Relaxed structures: Mg3Zn4Se7

One point defect at a time was put into Mg3Zn4Se7: Zn vacancy (site 3 of 4); Zn vacancy (site 4 of 4); Se vacancy (site 4 of 7). The perfect cell has 42 atoms. Its lattice was held, and the atoms relaxed.

Mg3Zn4Se7 (R3m), relaxed in r2SCAN+rVV10:
{"group": "R3m", "cell": {"a": 4.066, "c": 70.129}, "sites": [["Mg", "3a", 0, 0, 0.2833], ["Mg", "3a", 0, 0, 0.7165], ["Mg", "3a", 0, 0, 0.9998], ["Se", "3a", 0, 0, 0.1089], ["Se", "3a", 0, 0, 0.2467], ["Se", "3a", 0, 0, 0.3963], ["Se", "3a", 0, 0, 0.5339], ["Se", "3a", 0, 0, 0.68], ["Se", "3a", 0, 0, 0.8214], ["Se", "3a", 0, 0, 0.9633], ["Zn", "3a", 0, 0, 0.1437], ["Zn", "3a", 0, 0, 0.4312], ["Zn", "3a", 0, 0, 0.5687], ["Zn", "3a", 0, 0, 0.8563]]}

A neutral Zn vacancy (site 3 of 4) in Mg3Zn4Se7 (R3m), 42-atom cell, relaxed in r2SCAN:
41
Lattice="6.1247 -3.5361 0 6.1247 3.5361 0 -2.0416 1.1787 23.4608" pbc="T T T"
Mg 0.001 0 0.022
Mg 4.083 0 0.022
Mg 8.167 0 0.022
Se 0.001 -0.001 2.598
Se 4.084 -0.001 2.598
Se 8.167 0 2.598
Mg 4.084 -2.358 3.562
Mg 2.043 1.178 3.562
Mg 6.126 1.178 3.562
Se 4.088 -2.36 6.145
Se 2.039 1.176 6.145
Se 6.126 1.183 6.145
Zn 2.043 -1.18 6.994
Zn 6.126 -1.179 6.994
Zn 4.083 2.357 6.994
Se 2.018 -1.165 9.412
Se 6.126 -1.206 9.413
Se 4.107 2.37 9.413
Zn 4.084 -0.001 10.061
Zn 8.167 0 10.061
Se -0.001 0.001 12.472
Se 4.082 0 12.558
Se 8.166 0.001 12.558
Zn 4.121 -2.379 13.267
Zn 2.002 1.157 13.267
Zn 6.124 1.224 13.267
Se 4.086 -2.359 15.755
Se 2.037 1.177 15.755
Se 6.124 1.183 15.755
Zn 2.038 -1.177 16.536
Zn 6.124 -1.18 16.536
Zn 4.084 2.359 16.536
Se 2.042 -1.179 19
Se 6.124 -1.177 19
Se 4.081 2.357 19
Mg -0.001 0 19.937
Mg 4.082 0.001 19.941
Mg 8.165 0 19.941
Se 0 0 22.518
Se 4.084 0 22.521
Se 8.167 0 22.521

A neutral Zn vacancy (site 3 of 4) in Mg3Zn4Se7 (R3m), 42-atom cell, relaxed in PBEsol:
41
Lattice="6.094 -3.5184 0 6.094 3.5184 0 -2.0313 1.1728 23.4049" pbc="T T T"
Mg 0.002 -0.001 0.034
Mg 4.062 -0.001 0.033
Mg 8.126 0.001 0.033
Se 0.002 -0.001 2.61
Se 4.064 -0.001 2.608
Se 8.127 -0.001 2.608
Mg 4.064 -2.346 3.595
Mg 2.034 1.173 3.595
Mg 6.095 1.171 3.595
Se 4.066 -2.348 6.179
Se 2.03 1.171 6.179
Se 6.095 1.175 6.179
Zn 2.033 -1.174 7.018
Zn 6.095 -1.173 7.019
Zn 4.063 2.345 7.019
Se 6.095 -1.232 9.43
Se 1.98 -1.143 9.429
Se 4.114 2.374 9.43
Zn 4.063 -0.001 10.031
Zn 8.127 0 10.031
Se -0.002 0.001 12.371
Se 4.061 0.001 12.521
Se 8.124 0.001 12.521
Zn 4.109 -2.372 13.21
Zn 1.982 1.146 13.21
Zn 6.093 1.229 13.21
Se 4.067 -2.348 15.684
Se 2.024 1.17 15.683
Se 6.092 1.181 15.683
Zn 2.03 -1.172 16.462
Zn 6.093 -1.172 16.461
Zn 4.061 2.346 16.461
Se 2.033 -1.174 18.912
Se 6.093 -1.169 18.912
Se 4.059 2.344 18.912
Mg -0.001 0.001 19.869
Mg 4.062 0 19.878
Mg 8.125 0.001 19.878
Se 0.001 0 22.45
Se 4.063 -0.001 22.456
Se 8.126 0 22.456

A neutral Zn vacancy (site 3 of 4) in Mg3Zn4Se7 (R3m), 42-atom cell, relaxed in r2SCAN+rVV10:
41
Lattice="6.0991 -3.5213 0 6.0991 3.5213 0 -2.033 1.1738 23.3763" pbc="T T T"
Mg 0.001 -0.001 0.028
Mg 4.066 -0.001 0.027
Mg 8.133 0 0.027
Se 0.001 -0.001 2.599
Se 4.067 -0.001 2.596
Se 8.133 0 2.596
Mg 4.066 -2.348 3.567
Mg 2.035 1.174 3.567
Mg 6.1 1.172 3.567
Se 4.068 -2.348 6.142
Se 2.033 1.173 6.143
Se 6.1 1.174 6.143
Zn 2.031 -1.173 6.989
Zn 6.1 -1.178 6.989
Zn 4.07 2.349 6.989
Se 6.1 -1.228 9.402
Se 1.986 -1.147 9.402
Se 4.114 2.374 9.402
Zn 4.067 -0.001 10.019
Zn 8.133 0 10.019
Se -0.001 0.001 12.385
Se 4.065 0 12.51
Se 8.131 0.001 12.51
Zn 4.109 -2.372 13.203
Zn 1.988 1.149 13.203
Zn 6.098 1.225 13.203
Se 4.07 -2.35 15.681
Se 2.026 1.171 15.681
Se 6.098 1.181 15.681
Zn 2.031 -1.173 16.46
Zn 6.098 -1.174 16.46
Zn 4.065 2.348 16.46
Se 2.034 -1.174 18.915
Se 6.098 -1.171 18.915
Se 4.063 2.347 18.915
Mg -0.001 0 19.859
Mg 4.065 0.001 19.863
Mg 8.131 0 19.863
Se 0 0 22.432
Se 4.067 -0.001 22.436
Se 8.133 0 22.436

A neutral Zn vacancy (site 4 of 4) in Mg3Zn4Se7 (R3m), 42-atom cell, relaxed in r2SCAN:
41
Lattice="6.1247 -3.5361 0 6.1247 3.5361 0 -2.0416 1.1787 23.4608" pbc="T T T"
Mg 0.001 0 0.052
Mg 4.084 -0.001 0.052
Mg 8.167 -0.001 0.053
Se 0.001 -0.001 2.616
Se 4.085 0 2.616
Se 8.168 -0.001 2.616
Mg 2.045 1.179 3.598
Mg 6.125 1.179 3.598
Mg 10.209 1.176 3.598
Se 2.049 1.182 6.172
Se 6.118 1.183 6.171
Se 10.209 1.171 6.172
Zn 2.042 -1.18 6.842
Zn 6.126 -1.179 6.842
Se 2.041 -1.178 9.342
Se 6.124 -1.178 9.342
Se 4.082 2.358 9.255
Zn 4.082 0.044 10.037
Zn 8.203 -0.021 10.038
Zn 6.086 3.515 10.037
Se 4.082 0.006 12.532
Se 8.17 -0.002 12.533
Se 6.119 3.534 12.532
Zn 2.041 1.18 13.306
Zn 6.122 1.18 13.306
Zn 10.207 1.178 13.306
Se 4.082 -2.355 15.771
Se 2.039 1.178 15.771
Se 6.126 1.178 15.771
Zn 2.041 -1.178 16.571
Zn 6.124 -1.178 16.571
Zn 4.082 2.358 16.566
Se 2.041 -1.178 19.021
Se 6.125 -1.179 19.021
Se 4.083 2.357 19.017
Mg -0.001 0 19.972
Mg 4.083 0.001 19.972
Mg 8.167 0 19.971
Se 0.001 -0.001 22.539
Se 4.084 0 22.539
Se 8.168 -0.001 22.539

A neutral Zn vacancy (site 4 of 4) in Mg3Zn4Se7 (R3m), 42-atom cell, relaxed in PBEsol:
41
Lattice="6.094 -3.5184 0 6.094 3.5184 0 -2.0313 1.1728 23.4049" pbc="T T T"
Mg 0.003 -0.001 0.076
Mg 4.065 -0.002 0.076
Mg 8.127 -0.001 0.076
Se 0.004 -0.001 2.639
Se 4.065 -0.003 2.639
Se 8.128 -0.001 2.638
Mg 2.037 1.173 3.646
Mg 6.094 1.173 3.645
Mg 10.159 1.168 3.646
Se 10.158 1.123 6.22
Se 2.075 1.197 6.22
Se 6.051 1.198 6.219
Zn 6.095 -1.173 6.826
Zn 8.126 2.345 6.826
Se 4.061 2.347 9.174
Se 2.03 -1.172 9.322
Se 6.092 -1.172 9.322
Zn 8.169 -0.025 10
Zn 4.061 0.053 9.999
Zn 6.047 3.493 9.999
Se 4.061 0.009 12.48
Se 8.131 -0.003 12.481
Se 6.085 3.515 12.48
Zn 4.061 -2.343 13.253
Zn 2.029 1.173 13.253
Zn 6.093 1.174 13.253
Se 4.061 -2.342 15.707
Se 2.028 1.172 15.707
Se 6.095 1.172 15.707
Zn 2.03 -1.172 16.505
Zn 6.093 -1.172 16.505
Zn 4.061 2.346 16.498
Se 2.031 -1.173 18.942
Se 6.094 -1.173 18.942
Se 4.062 2.346 18.937
Mg 4.063 0.001 19.917
Mg 8.126 0 19.917
Mg 6.093 3.518 19.917
Se 0.002 -0.001 22.483
Se 4.065 -0.001 22.483
Se 8.128 -0.001 22.484

A neutral Zn vacancy (site 4 of 4) in Mg3Zn4Se7 (R3m), 42-atom cell, relaxed in r2SCAN+rVV10:
41
Lattice="6.0991 -3.5213 0 6.0991 3.5213 0 -2.033 1.1738 23.3763" pbc="T T T"
Mg 0.002 0 0.065
Mg 4.067 -0.002 0.065
Mg 8.133 0 0.065
Se 0.004 0.001 2.622
Se 4.068 -0.004 2.622
Se 8.131 0 2.622
Mg 2.04 1.176 3.611
Mg 6.096 1.176 3.611
Mg 10.167 1.167 3.611
Se 10.166 1.135 6.179
Se 2.067 1.192 6.179
Se 6.066 1.193 6.178
Zn 6.1 -1.174 6.816
Zn 8.133 2.347 6.816
Se 4.065 2.348 9.183
Se 2.032 -1.173 9.31
Se 6.098 -1.173 9.31
Zn 4.065 0.05 9.989
Zn 8.174 -0.024 9.99
Zn 6.055 3.497 9.989
Se 4.065 0.008 12.474
Se 8.138 -0.003 12.475
Se 6.091 3.518 12.474
Zn 4.065 -2.346 13.246
Zn 2.031 1.174 13.246
Zn 6.098 1.174 13.246
Se 4.065 -2.344 15.701
Se 2.03 1.173 15.701
Se 6.101 1.173 15.701
Zn 2.032 -1.173 16.5
Zn 6.098 -1.173 16.5
Zn 4.065 2.348 16.494
Se 2.033 -1.174 18.942
Se 6.099 -1.174 18.942
Se 4.066 2.348 18.937
Mg 4.066 0.001 19.899
Mg 8.133 0 19.9
Mg 6.098 3.521 19.899
Se 0.001 -0.001 22.459
Se 4.067 0 22.459
Se 8.134 -0.001 22.461

A neutral Se vacancy (site 4 of 7) in Mg3Zn4Se7 (R3m), 42-atom cell, relaxed in r2SCAN:
41
Lattice="6.1247 -3.5361 0 6.1247 3.5361 0 -2.0416 1.1787 23.4608" pbc="T T T"
Mg 0.005 -0.003 0.015
Mg 4.086 -0.001 0.016
Mg 8.169 -0.002 0.016
Se 4.01 0.047 2.587
Se 8.089 0.04 2.587
Se -0.087 0.05 2.591
Mg 3.989 -2.303 3.567
Mg 1.959 1.218 3.554
Mg 6.049 1.23 3.554
Se 1.899 1.26 6.135
Se 5.983 1.261 6.135
Se 3.89 -2.246 6.151
Zn 5.967 -1.116 6.923
Zn 3.949 2.463 6.923
Zn 1.836 -1.06 7.046
Se 5.94 -1.113 9.365
Se 3.934 2.485 9.365
Se 1.761 -1.017 9.527
Zn 3.916 0.123 10.035
Zn 7.976 0.084 10.035
Zn -0.336 0.194 10.638
Se 4.103 -0.078 12.51
Se 8.244 0.022 12.51
Zn 4.69 -2.708 12.81
Zn 6.156 0.624 13.478
Zn 2.538 1.43 13.478
Se 4.292 -2.478 15.526
Se 2.167 1.103 15.811
Se 6.253 1.108 15.811
Zn 2.293 -1.324 16.443
Zn 6.189 -1.293 16.565
Zn 4.214 2.359 16.565
Se 2.158 -1.246 18.923
Se 6.215 -1.241 19.007
Se 4.183 2.311 19.007
Mg 0.121 -0.07 19.927
Mg 4.163 -0.059 19.933
Mg 8.258 -0.039 19.933
Se 0.012 -0.007 22.503
Se 4.088 -0.005 22.506
Se 8.173 -0.002 22.506

A neutral Se vacancy (site 4 of 7) in Mg3Zn4Se7 (R3m), 42-atom cell, relaxed in PBEsol:
41
Lattice="6.094 -3.5184 0 6.094 3.5184 0 -2.0313 1.1728 23.4049" pbc="T T T"
Mg 0.004 -0.002 0.02
Mg 4.064 -0.001 0.021
Mg 8.127 -0.001 0.021
Se 3.99 0.047 2.59
Se 8.048 0.04 2.59
Se -0.088 0.051 2.594
Mg 3.968 -2.291 3.589
Mg 1.95 1.211 3.573
Mg 6.02 1.224 3.573
Se 3.867 -2.233 6.174
Se 1.891 1.254 6.155
Se 5.954 1.254 6.155
Zn 5.938 -1.111 6.93
Zn 3.931 2.45 6.93
Zn 1.826 -1.054 7.055
Se 5.911 -1.114 9.362
Se 3.92 2.474 9.362
Se 1.747 -1.009 9.523
Zn 3.896 0.122 10.024
Zn 7.937 0.083 10.024
Zn -0.325 0.188 10.617
Se 4.077 -0.101 12.478
Se 8.22 0.038 12.478
Zn 4.676 -2.7 12.787
Zn 6.122 0.626 13.431
Zn 2.519 1.421 13.431
Se 4.27 -2.465 15.453
Se 2.153 1.098 15.758
Se 6.22 1.105 15.758
Zn 2.282 -1.317 16.37
Zn 6.155 -1.283 16.496
Zn 4.189 2.348 16.496
Se 2.148 -1.24 18.834
Se 6.182 -1.235 18.925
Se 4.161 2.3 18.925
Mg 0.123 -0.071 19.86
Mg 4.14 -0.059 19.868
Mg 8.215 -0.037 19.868
Se 0.01 -0.006 22.434
Se 4.066 -0.003 22.438
Se 8.13 -0.001 22.438

A neutral Se vacancy (site 4 of 7) in Mg3Zn4Se7 (R3m), 42-atom cell, relaxed in r2SCAN+rVV10:
41
Lattice="6.0991 -3.5213 0 6.0991 3.5213 0 -2.033 1.1738 23.3763" pbc="T T T"
Mg 0.006 -0.004 0.018
Mg 4.069 -0.002 0.018
Mg 8.135 -0.002 0.018
Se 3.992 0.047 2.581
Se 8.054 0.041 2.581
Se -0.088 0.051 2.587
Mg 3.972 -2.293 3.567
Mg 1.952 1.214 3.553
Mg 6.024 1.224 3.553
Se 3.872 -2.236 6.144
Se 1.896 1.255 6.126
Se 5.96 1.252 6.126
Zn 5.944 -1.116 6.913
Zn 3.938 2.453 6.913
Zn 1.827 -1.055 7.032
Se 5.922 -1.123 9.347
Se 3.934 2.475 9.347
Se 1.754 -1.013 9.502
Zn 3.906 0.118 10.002
Zn 7.95 0.08 10.002
Zn -0.311 0.179 10.63
Se 4.076 -0.094 12.464
Se 8.218 0.038 12.464
Zn 4.691 -2.708 12.798
Zn 6.122 0.658 13.402
Zn 2.491 1.412 13.402
Se 4.27 -2.465 15.455
Se 2.148 1.1 15.738
Se 6.22 1.111 15.738
Zn 2.275 -1.313 16.364
Zn 6.16 -1.28 16.489
Zn 4.188 2.348 16.489
Se 2.149 -1.241 18.835
Se 6.187 -1.234 18.924
Se 4.162 2.302 18.924
Mg 0.121 -0.07 19.845
Mg 4.143 -0.059 19.854
Mg 8.222 -0.037 19.854
Se 0.012 -0.007 22.414
Se 4.071 -0.005 22.419
Se 8.139 -0.002 22.419
